Orthorhombic CaCoB3O7 from first principles

The starting structure is that of CaAlB3O7 (Cmme), with Al replaced by Co.

Method
VASP relaxed the atoms and the lattice in PBE+U, with PBE PAW potentials (B, O, Ca_pv, Co), a 520 eV cutoff, Gaussian smearing of 0.05 eV, U = 3.32 eV on Co d and 4×4×5 k-points along the computed cell's own vectors. r2SCAN was run once at that geometry, with no U, from the same starting spins. The spins are collinear and spin–orbit coupling is left out, so no moment has an orbital part. An atom's moment is the part within a sphere round it, so the atoms' moments needn't add up to the cell's.

Computing times, on virtual CPUs of a shared server
Method | k-points | Work | Runs | Total CPU time
PBE+U (VASP) | 4×4×5 | 1 cell of 24 atoms, relaxed | 12 | 3 h
r2SCAN (VASP) | 4×4×5 | 1 cell of 24 atoms, fixed geometry | 1 | 29 min
A total includes any relaxation, mostly from another method's geometry, and further runs for band edges, spin states, other properties or references, whose cells and meshes can differ.

The PBE+U formation energy is against the pure elements, each relaxed by the same method but with no U on Co. It includes the fitted corrections of Wang et al. (2021) that the Materials Project uses: −0.687 eV for each O and −1.638 eV for each Co. In a test on known compounds, such values lay typically 0.05 eV per atom from measured enthalpies, and over 0.18 in one case of ten. It doesn't show whether the crystal is stable against other compounds.

Structure
The crystal is orthorhombic, Cmme (No. 67), with a = 7.944 Å, b = 11.877 Å, c = 4.401 Å. These and the sites are of the conventional cell, and the computed one has 24 atoms.

Element | Site | Position | Spin moment in PBE+U (μB) | Spin moment in r2SCAN (μB)
B | 8m | 0, 0.1370, 0.4574 | 0.00 | 0.00
B | 4b | 1/4, 0, 1/2 | 0.00 | 0.00
O | 8m | 0, 0.6363, 0.2245 | 0.00 | 0.00
O | 16o | 0.1463, 0.0733, 0.3011 | 0.00 | 0.00
O | 4g | 0, 1/4, 0.3279 | 0.00 | 0.00
Ca | 4e | 1/4, 1/4, 0 | 0.00 | 0.00
Co | 4c | 0, 0, 0 | 0.00 | 0.00

Results
Net spin moment of the 24-atom cell: PBE+U gives 0.00 μB, r2SCAN gives 0.01 μB
Formation energy: PBE+U gives −2.694 eV/atom
Volume: PBE+U gives 8.65 Å³ per atom

In PBE+U the state given has no atom with a moment of 0.1 μB or more, and a gap at the computed k-points. Its spins started with sizes of 0.6 μB on Co. The crystal was first relaxed from a start with parallel spins, and one other pattern of signs was then tried at that geometry. That ended with much the same moments as the first. An order that wasn't tried may lie lower. The same was done from high starting moments on Co, which ended 14 meV per atom higher, with up to 3.1 μB on Co. The relaxation kept the symmetry of the atoms and their starting spins. Any distortions of under 0.02 Å were then averaged out.